Orthorhombic Ba2CaCr2O7 from first principles

The starting structure is that of Ca3Mn2O7 (Cmcm), with Mn replaced by Cr, and the Ca on one of its sites replaced by Ba.

VASP relaxed the atoms and the lattice in PBE+U, with PBE PAW potentials (O, Ca_pv, Cr_pv, Ba_sv_GW), a 520 eV cutoff, Gaussian smearing of 0.05 eV, U = 3.7 eV on Cr d and 4×4×4 k-points along the computed cell's own vectors. r2SCAN was run once at that geometry, with no U, from the same starting spins. Its potential for Cr has the 3p shell in the core. The spins are collinear and spin–orbit coupling is left out, so no moment has an orbital part. An atom's moment is the part within a sphere round it, so the atoms' moments needn't add up to the cell's. In a test, such moments on V to Ni lay typically 0.2 to 0.4 μB from measured ordered moments. In a test, a search of spin orders like the one below ended with antiparallel spins for three in four known antiferromagnets, and with parallel ones for seven in eight ferromagnets.

Computing times, on virtual CPUs of a shared server
Method | k-points | Work | Runs | Total CPU time
PBE+U (VASP) | 4×4×4 | 1 cell of 24 atoms, relaxed | 7 | 8.5 h
r2SCAN (VASP) | 4×4×4 | 1 cell of 24 atoms, fixed geometry | 1 | 3.2 h
A total includes any relaxation, mostly from another method's geometry, and further runs for band edges, spin states, other properties or references, whose cells and meshes can differ.

The PBE+U formation energy is against the pure elements, each relaxed by the same method but with no U on Cr. It includes the fitted corrections of Wang et al. (2021) that the Materials Project uses: −0.687 eV for each O and −1.999 eV for each Cr. In a test on known compounds, such values lay typically 0.05 eV per atom from measured enthalpies, and over 0.18 in one case of ten. It doesn't show whether the crystal is stable against other compounds.

Net spin moment of the 24-atom cell: PBE+U gives 8.00 μB, r2SCAN gives 7.99 μB
Formation energy: PBE+U gives −2.639 eV/atom
Volume: PBE+U gives 13.48 Å³ per atom

In PBE+U the state given has parallel spins, and a gap at the computed k-points. Its spins started with sizes of 4 μB on Cr. The crystal was first relaxed from a start with parallel spins, and two other patterns of signs were then tried at that geometry. The first state is the one given. The nearest other had antiparallel spins that cancel, and lay 160 meV per atom of Cr above it. An order that wasn't tried may lie lower. The relaxation kept the symmetry of the atoms and their starting spins. Any distortions of under 0.02 Å were then averaged out.

The crystal is orthorhombic, Cmcm (No. 63), with a = 20.772 Å, b = 5.579 Å, c = 5.583 Å. These and the sites are of the conventional cell, and the computed one has 24 atoms.

Element | Site | Position | Spin moment in PBE+U (μB) | Spin moment in r2SCAN (μB)
O | 8g | 0.3173, 0.2347, 1/4 | −0.05 | −0.04
O | 8e | 0.4184, 0, 0 | −0.02 | −0.02
O | 8e | 0.0929, 0, 0 | −0.02 | −0.01
O | 4c | 0, 0.2044, 3/4 | −0.07 | −0.12
Ca | 4c | 0, 0.2418, 1/4 | 0.01 | 0.01
Cr | 8g | 0.4098, 0.2493, 1/4 | 2.09 | 2.07
Ba | 8g | 0.1795, 0.2487, 1/4 | 0.00 | 0.00